Relaxed structures: Hf2PdH2

In Hf2PdH2, every Pd atom was replaced by Cu or Pt. Each began in the structure of Hf2PdH2, and the atoms and the lattice relaxed within its symmetry.

Hf2PdH2 (I4/mmm), relaxed in LDA (VASP):
{"group": "I4/mmm", "cell": {"a": 3.102, "c": 12.318}, "sites": [["H", "4d", 0, 0.5, 0.25], ["Hf", "4e", 0, 0, 0.3575], ["Pd", "2a", 0, 0, 0]]}

Hf2PdH2 (I4/mmm), relaxed in r2SCAN+SOC (our DFT code):
{"group": "I4/mmm", "cell": {"a": 3.212, "c": 12.071}, "sites": [["H", "4d", 0, 0.5, 0.25], ["Hf", "4e", 0, 0, 0.3577], ["Pd", "2a", 0, 0, 0]]}

Hf2PdH2 (I4/mmm), relaxed in OFR2 (VASP):
{"group": "I4/mmm", "cell": {"a": 3.174, "c": 12.112}, "sites": [["H", "4d", 0, 0.5, 0.25], ["Hf", "4e", 0, 0, 0.3581], ["Pd", "2a", 0, 0, 0]]}

Hf2PdH2 (I4/mmm), relaxed in HSE06 (our DFT code):
{"group": "I4/mmm", "cell": {"a": 3.284, "c": 11.672}, "sites": [["H", "4d", 0, 0.5, 0.25], ["Hf", "4e", 0, 0, 0.3575], ["Pd", "2a", 0, 0, 0]]}

Hf2CuH2 (I4/mmm), relaxed in PBEsol (our DFT code):
{"group": "I4/mmm", "cell": {"a": 3.153, "c": 11.771}, "sites": [["Cu", "2a", 0, 0, 0], ["H", "4d", 0, 0.5, 0.25], ["Hf", "4e", 0, 0, 0.3619]]}

Hf2CuH2 (I4/mmm), relaxed in LDA (VASP):
{"group": "I4/mmm", "cell": {"a": 3.112, "c": 11.746}, "sites": [["Cu", "2a", 0, 0, 0], ["H", "4d", 0, 0.5, 0.25], ["Hf", "4e", 0, 0, 0.3622]]}

Hf2CuH2 (I4/mmm), relaxed in r2SCAN+SOC (our DFT code):
{"group": "I4/mmm", "cell": {"a": 3.199, "c": 11.633}, "sites": [["Cu", "2a", 0, 0, 0], ["H", "4d", 0, 0.5, 0.25], ["Hf", "4e", 0, 0, 0.3615]]}

Hf2CuH2 (I4/mmm), relaxed in OFR2 (VASP):
{"group": "I4/mmm", "cell": {"a": 3.163, "c": 11.671}, "sites": [["Cu", "2a", 0, 0, 0], ["H", "4d", 0, 0.5, 0.25], ["Hf", "4e", 0, 0, 0.3619]]}

Hf2CuH2 (I4/mmm), relaxed in HSE06 (our DFT code) (doubtful: it relaxed to a cell whose proportions differ from the given one's by over 8%):
{"group": "I4/mmm", "cell": {"a": 3.332, "c": 10.87}, "sites": [["Cu", "2a", 0, 0, 0], ["H", "4d", 0, 0.5, 0.25], ["Hf", "4e", 0, 0, 0.3584]]}

Hf2PtH2 (I4/mmm), relaxed in PBEsol (our DFT code):
{"group": "I4/mmm", "cell": {"a": 3.198, "c": 12.04}, "sites": [["H", "4d", 0, 0.5, 0.25], ["Hf", "4e", 0, 0, 0.3592], ["Pt", "2a", 0, 0, 0]]}

Hf2PtH2 (I4/mmm), relaxed in LDA (VASP):
{"group": "I4/mmm", "cell": {"a": 3.166, "c": 11.992}, "sites": [["H", "4d", 0, 0.5, 0.25], ["Hf", "4e", 0, 0, 0.3593], ["Pt", "2a", 0, 0, 0]]}

Hf2PtH2 (I4/mmm), relaxed in r2SCAN+SOC (our DFT code):
{"group": "I4/mmm", "cell": {"a": 3.233, "c": 11.976}, "sites": [["H", "4d", 0, 0.5, 0.25], ["Hf", "4e", 0, 0, 0.3592], ["Pt", "2a", 0, 0, 0]]}

Hf2PtH2 (I4/mmm), relaxed in OFR2 (VASP):
{"group": "I4/mmm", "cell": {"a": 3.204, "c": 11.967}, "sites": [["H", "4d", 0, 0.5, 0.25], ["Hf", "4e", 0, 0, 0.3595], ["Pt", "2a", 0, 0, 0]]}

Hf2PtH2 (I4/mmm), relaxed in HSE06 (our DFT code):
{"group": "I4/mmm", "cell": {"a": 3.264, "c": 11.846}, "sites": [["H", "4d", 0, 0.5, 0.25], ["Hf", "4e", 0, 0, 0.3592], ["Pt", "2a", 0, 0, 0]]}

Hf2CuH2 (I4/mmm), held on the lattice of Hf2PdH2, relaxed in r2SCAN (our DFT code):
{"group": "I4/mmm", "cell": {"a": 3.208, "c": 12.121}, "sites": [["Cu", "2a", 0, 0, 0], ["H", "4d", 0, 0.5, 0.25], ["Hf", "4e", 0, 0, 0.3615]]}

Hf2CuH2 (I4/mmm), held on the lattice of Hf2PdH2, relaxed in PBEsol (our DFT code):
{"group": "I4/mmm", "cell": {"a": 3.152, "c": 12.282}, "sites": [["Cu", "2a", 0, 0, 0], ["H", "4d", 0, 0.5, 0.25], ["Hf", "4e", 0, 0, 0.3616]]}

Hf2CuH2 (I4/mmm), held on the lattice of Hf2PdH2, relaxed in LDA (VASP):
{"group": "I4/mmm", "cell": {"a": 3.102, "c": 12.318}, "sites": [["Cu", "2a", 0, 0, 0], ["H", "4d", 0, 0.5, 0.25], ["Hf", "4e", 0, 0, 0.3619]]}

Hf2CuH2 (I4/mmm), held on the lattice of Hf2PdH2, relaxed in r2SCAN+SOC (our DFT code):
{"group": "I4/mmm", "cell": {"a": 3.212, "c": 12.071}, "sites": [["Cu", "2a", 0, 0, 0], ["H", "4d", 0, 0.5, 0.25], ["Hf", "4e", 0, 0, 0.3615]]}

Hf2CuH2 (I4/mmm), held on the lattice of Hf2PdH2, relaxed in OFR2 (VASP):
{"group": "I4/mmm", "cell": {"a": 3.174, "c": 12.111}, "sites": [["Cu", "2a", 0, 0, 0], ["H", "4d", 0, 0.5, 0.25], ["Hf", "4e", 0, 0, 0.3617]]}

Hf2CuH2 (I4/mmm), held on the lattice of Hf2PdH2, relaxed in HSE06 (our DFT code):
{"group": "I4/mmm", "cell": {"a": 3.285, "c": 11.667}, "sites": [["Cu", "2a", 0, 0, 0], ["H", "4d", 0, 0.5, 0.25], ["Hf", "4e", 0, 0, 0.3605]]}
